Relaxed structures from a DFT study of Sn on Ga's site in ZnInGaO4 (R3m); ordered model

They can include metastable forms, forms that only their symmetry keeps from distorting, and reference structures, such as a clean host or a free molecule. Many lattices were held, and may come from another functional.

A supercell with the defect (8 Ga, 9 In, 36 O, 1 Sn and 9 Zn atoms, charge +1), relaxed in r2SCAN:
63
Lattice="-4.9757 -8.6182 0 -9.9514 0 0 3.3171 -3.8303 -8.603" pbc="T T T"
O -3.314 -7.658 -8.116
O -8.291 -10.531 -8.044
O -4.98 -10.536 -8.035
O -1.655 -10.531 -8.041
O -6.639 -7.662 -8.035
O 0.003 -7.66 -8.041
O -4.972 -4.785 -8.041
O -1.657 -4.783 -8.041
O 1.655 -4.789 -8.04
Ga -11.579 -10.564 -6.07
Ga -5.01 -10.566 -6.066
Ga -8.293 -10.534 -6.074
O -3.319 -9.653 -6.097
O -9.95 -9.579 -6.089
O -6.639 -9.58 -6.089
Ga -9.911 -7.673 -6.07
Ga -6.679 -7.676 -6.066
Sn -3.317 -7.662 -6.088
O -8.295 -6.701 -6.077
O -5.042 -6.668 -6.097
O -1.594 -6.667 -6.099
Ga -8.296 -4.791 -6.074
Ga -4.986 -4.747 -6.07
Ga -1.648 -4.748 -6.07
O -6.641 -3.835 -6.087
O -3.318 -3.829 -6.089
O 0.002 -3.836 -6.077
O -9.968 -7.659 -4.12
O -6.622 -7.663 -4.118
O -3.315 -7.66 -4.076
O -8.293 -4.789 -4.125
O -4.971 -4.8 -4.122
O -1.665 -4.804 -4.12
O -6.642 -1.906 -4.122
O -3.316 -1.915 -4.125
O 0.005 -1.904 -4.118
In -9.949 -9.574 -3.056
In -8.296 -6.705 -3.06
In -9.954 -3.833 -3.06
In -6.634 -3.831 -3.062
In -3.313 -3.83 -3.056
In -13.268 -9.597 -2.996
In -6.636 -9.577 -3.043
In -11.587 -6.69 -2.981
In -4.994 -6.693 -2.996
O -11.609 -8.62 -1.977
O -8.292 -8.614 -1.989
O -4.972 -8.616 -1.974
O -9.932 -5.735 -1.975
O -6.647 -5.738 -1.99
O -3.318 -5.744 -1.977
O -8.292 -2.889 -1.989
O -4.975 -2.873 -2.005
O -1.654 -2.875 -1.989
Zn -4.917 -2.837 -0.062
Zn -11.606 -8.612 -0.006
Zn -8.29 -8.617 -0.023
Zn -6.639 -5.805 -0.046
Zn -13.262 -5.743 -0.006
Zn -9.95 -5.744 -0.006
Zn -1.657 -2.869 -0.023
Zn -8.348 -2.846 -0.046
Zn -0.004 -0.002 -0.004

A supercell with the defect (24 Ga, 25 In, 100 O, 1 Sn and 25 Zn atoms, charge +1), relaxed in r2SCAN:
175
Lattice="-8.2929 -4.7879 8.603 0 9.5758 8.603 -8.2929 4.7879 -8.603" pbc="T T T"
Ga -9.948 3.832 -6.079
Ga -6.637 3.832 -6.079
O -8.293 4.788 -6.089
Ga -8.293 6.699 -6.079
O -9.951 3.831 -4.124
O -6.635 3.83 -4.124
O -8.293 6.702 -4.124
In -9.955 1.915 -3.059
In -6.631 1.915 -3.059
In -11.612 4.785 -3.059
In -8.293 4.788 -3.064
In -4.974 4.785 -3.059
In -9.95 7.663 -3.059
In -6.636 7.664 -3.059
In -13.27 1.914 -3.043
In -3.316 1.914 -3.043
In -8.293 10.535 -3.043
O -11.606 2.875 -1.985
O -8.293 2.871 -1.998
O -4.98 2.875 -1.985
O -9.953 5.746 -1.998
O -6.633 5.746 -1.998
O -8.293 8.614 -1.985
Zn -8.293 2.803 -0.056
Zn -10.011 5.78 -0.056
Zn -6.574 5.781 -0.056
Zn -11.618 2.868 -0.019
Zn -4.968 2.868 -0.019
Zn -8.293 8.628 -0.019
O -8.293 4.788 0.488
O -13.27 1.914 0.558
O -9.957 1.913 0.566
O -6.628 1.913 0.566
O -3.316 1.914 0.558
O -11.615 4.784 0.566
O -4.971 4.784 0.566
O -9.951 7.667 0.566
O -6.635 7.667 0.566
O -8.293 10.535 0.558
Ga -11.621 -0.966 2.528
Ga -8.293 -0.966 2.531
Ga -4.965 -0.966 2.528
O -13.272 -0.002 2.516
O -9.959 -0.02 2.519
O -6.627 -0.02 2.519
O -3.314 -0.002 2.516
Ga -13.281 1.908 2.526
Ga -9.991 1.87 2.536
Ga -6.595 1.87 2.536
Ga -3.305 1.908 2.526
O -8.293 2.792 2.507
O -14.931 2.871 2.516
O -11.618 2.868 2.52
O -4.968 2.868 2.519
O -1.655 2.871 2.516
Ga -14.939 4.783 2.528
Ga -11.669 4.777 2.536
Sn -8.293 4.788 2.518
Ga -4.917 4.777 2.536
Ga -1.646 4.783 2.528
O -13.29 5.749 2.519
O -3.296 5.749 2.519
O -10.021 5.786 2.507
O -6.565 5.786 2.507
Ga -13.276 7.665 2.531
Ga -9.971 7.717 2.536
Ga -6.615 7.717 2.536
Ga -3.31 7.665 2.531
O -11.624 8.635 2.519
O -8.293 8.627 2.519
O -4.962 8.635 2.519
Ga -11.612 10.547 2.528
Ga -8.293 10.548 2.526
Ga -4.974 10.547 2.528
O -9.952 11.495 2.516
O -6.634 11.495 2.516
O -11.612 -0.961 4.482
O -8.293 -0.958 4.482
O -4.974 -0.961 4.482
O -13.267 1.916 4.48
O -9.944 1.921 4.487
O -6.642 1.921 4.487
O -3.318 1.916 4.48
O -14.931 4.788 4.482
O -11.601 4.792 4.487
O -8.293 4.788 4.531
O -4.985 4.792 4.487
O -1.655 4.788 4.482
O -13.269 7.66 4.482
O -9.95 7.651 4.487
O -6.636 7.651 4.487
O -3.317 7.66 4.482
O -11.612 10.536 4.482
O -8.293 10.532 4.48
O -4.974 10.536 4.482
In -8.293 -2.876 5.556
In -9.954 -0.01 5.557
In -6.632 -0.01 5.557
In -8.293 2.843 5.622
In -11.614 2.87 5.558
In -4.972 2.87 5.558
In -13.278 5.748 5.557
In -3.308 5.748 5.557
In -9.977 5.76 5.622
In -6.609 5.76 5.622
In -14.93 8.62 5.556
In -11.617 8.625 5.557
In -8.293 8.622 5.558
In -4.969 8.625 5.557
In -1.656 8.62 5.556
O -9.952 -1.919 6.619
O -6.634 -1.919 6.619
O -8.293 0.935 6.632
O -11.61 0.957 6.617
O -4.976 0.957 6.617
O -13.27 3.83 6.617
O -9.952 3.83 6.631
O -6.634 3.83 6.631
O -3.316 3.83 6.617
O -14.93 6.705 6.619
O -11.629 6.714 6.632
O -8.293 6.704 6.631
O -4.957 6.714 6.632
O -1.656 6.705 6.619
O -13.272 9.577 6.619
O -9.952 9.576 6.617
O -6.634 9.576 6.617
O -3.314 9.577 6.619
Zn -9.949 -1.92 8.59
Zn -6.637 -1.92 8.59
Zn -8.293 0.948 8.607
Zn -11.598 0.957 8.587
Zn -4.988 0.957 8.587
Zn -13.263 3.841 8.587
Zn -9.955 3.828 8.613
Zn -6.631 3.828 8.613
Zn -3.323 3.841 8.587
Zn -14.93 6.708 8.59
Zn -11.618 6.708 8.607
Zn -8.293 6.707 8.613
Zn -4.967 6.708 8.607
Zn -1.656 6.708 8.59
Zn -13.274 9.576 8.59
Zn -9.958 9.566 8.587
Zn -6.627 9.566 8.587
Zn -3.312 9.576 8.59
O -8.293 -2.875 9.158
O -9.953 -0.007 9.16
O -6.633 -0.007 9.16
O -11.618 2.868 9.162
O -8.293 2.868 9.156
O -4.968 2.868 9.162
O -13.276 5.748 9.16
O -9.956 5.748 9.156
O -6.63 5.748 9.156
O -3.31 5.748 9.16
O -14.929 8.619 9.158
O -11.615 8.623 9.16
O -8.293 8.628 9.162
O -4.97 8.623 9.16
O -1.657 8.619 9.158
O -8.293 0.959 11.11
Ga -8.293 2.873 11.132
O -9.949 3.832 11.106
O -6.637 3.832 11.106
Ga -9.952 5.746 11.132
Ga -6.634 5.746 11.132
O -11.609 6.703 11.11
O -8.293 6.7 11.106
O -4.977 6.703 11.11
O -8.293 2.872 13.082
O -9.952 5.746 13.082
O -6.634 5.746 13.082
O -8.293 4.788 15.22
Zn -8.293 4.788 17.191

A supercell with the defect (8 Ga, 9 In, 36 O, 1 Sn and 9 Zn atoms, charge +1), relaxed in HSE06:
63
Lattice="-4.9688 -8.6062 0 -9.9376 0 0 3.3125 -3.825 -8.6122" pbc="T T T"
O -3.31 -7.648 -8.107
O -8.279 -10.516 -8.043
O -4.972 -10.52 -8.034
O -1.654 -10.515 -8.04
O -6.629 -7.65 -8.034
O 0.002 -7.649 -8.04
O -4.966 -4.779 -8.04
O -1.655 -4.778 -8.04
O 1.653 -4.782 -8.039
Ga -5.003 -10.551 -6.067
Ga -11.563 -10.55 -6.072
Ga -8.281 -10.519 -6.076
O -9.936 -9.565 -6.087
O -6.63 -9.566 -6.086
O -3.315 -9.634 -6.094
Ga -9.897 -7.662 -6.072
Ga -6.67 -7.664 -6.068
Sn -3.313 -7.651 -6.087
O -8.284 -6.692 -6.076
O -5.031 -6.661 -6.094
O -1.597 -6.66 -6.096
Ga -8.285 -4.784 -6.075
Ga -4.98 -4.74 -6.072
Ga -1.646 -4.741 -6.072
O -6.631 -3.829 -6.084
O -3.314 -3.824 -6.087
O 0.001 -3.829 -6.076
O -6.614 -7.651 -4.119
O -9.953 -7.648 -4.121
O -3.311 -7.65 -4.082
O -8.282 -4.782 -4.126
O -4.965 -4.793 -4.123
O -1.663 -4.796 -4.121
O -6.633 -1.904 -4.123
O -3.312 -1.913 -4.126
O 0.005 -1.902 -4.119
In -9.935 -9.56 -3.064
In -6.627 -9.564 -3.052
In -8.284 -6.695 -3.066
In -9.94 -3.827 -3.066
In -6.625 -3.825 -3.07
In -3.309 -3.825 -3.064
In -13.249 -9.584 -3.004
In -11.571 -6.681 -2.991
In -4.987 -6.683 -3.005
O -11.593 -8.607 -1.991
O -8.28 -8.602 -2.002
O -4.964 -8.604 -1.988
O -9.919 -5.727 -1.988
O -6.637 -5.73 -2.001
O -3.313 -5.737 -1.991
O -8.28 -2.883 -2.001
O -4.968 -2.868 -2.017
O -1.651 -2.87 -2.002
Zn -6.63 -5.794 -0.05
Zn -4.914 -2.836 -0.066
Zn -11.59 -8.6 -0.011
Zn -8.279 -8.605 -0.026
Zn -4.973 -8.607 -0.009
Zn -9.936 -5.735 -0.01
Zn -3.307 -5.735 -0.011
Zn -1.655 -2.865 -0.026
Zn -8.334 -2.843 -0.05

A supercell with the defect (8 Ga, 9 In, 36 O, 1 Sn and 9 Zn atoms, charge +1), relaxed in PBEsol:
63
Lattice="-4.9748 -8.6167 0 -9.9497 0 0 3.3166 -3.8296 -8.5971" pbc="T T T"
O -3.314 -7.657 -8.117
O -8.289 -10.529 -8.041
O -4.98 -10.534 -8.031
O -1.654 -10.529 -8.038
O -6.639 -7.661 -8.031
O 0.004 -7.66 -8.037
O -4.971 -4.782 -8.038
O -1.658 -4.781 -8.037
O 1.655 -4.788 -8.035
Ga -11.575 -10.563 -6.064
Ga -5.01 -10.564 -6.06
Ga -8.291 -10.532 -6.069
O -3.318 -9.656 -6.095
O -9.947 -9.578 -6.085
O -6.639 -9.579 -6.084
Ga -9.908 -7.673 -6.065
Ga -6.678 -7.675 -6.06
Sn -3.316 -7.66 -6.084
O -8.294 -6.7 -6.073
O -5.045 -6.664 -6.094
O -1.59 -6.664 -6.097
Ga -8.294 -4.79 -6.068
Ga -4.985 -4.744 -6.064
Ga -1.649 -4.745 -6.065
O -6.639 -3.835 -6.082
O -3.318 -3.827 -6.085
O 0.002 -3.835 -6.073
O -9.966 -7.658 -4.114
O -6.621 -7.662 -4.112
O -3.315 -7.659 -4.068
O -8.292 -4.788 -4.119
O -4.971 -4.799 -4.115
O -1.665 -4.802 -4.114
O -6.641 -1.906 -4.115
O -3.316 -1.915 -4.118
O 0.004 -1.904 -4.112
In -9.948 -9.572 -3.051
In -8.294 -6.704 -3.055
In -9.953 -3.832 -3.055
In -6.633 -3.83 -3.057
In -3.313 -3.829 -3.051
In -13.266 -9.596 -2.992
In -6.635 -9.575 -3.039
In -11.585 -6.689 -2.979
In -4.993 -6.691 -2.992
O -11.607 -8.618 -1.975
O -8.291 -8.612 -1.986
O -4.971 -8.615 -1.972
O -9.93 -5.733 -1.972
O -6.647 -5.736 -1.986
O -3.317 -5.743 -1.975
O -8.291 -2.889 -1.985
O -4.974 -2.872 -2.001
O -1.654 -2.874 -1.986
Zn -4.916 -2.836 -0.059
Zn -11.604 -8.609 -0.007
Zn -8.288 -8.615 -0.022
Zn -6.638 -5.805 -0.043
Zn -13.26 -5.742 -0.007
Zn -9.949 -5.742 -0.006
Zn -1.657 -2.868 -0.022
Zn -8.348 -2.844 -0.043
Zn -0.005 -0.001 -0.004
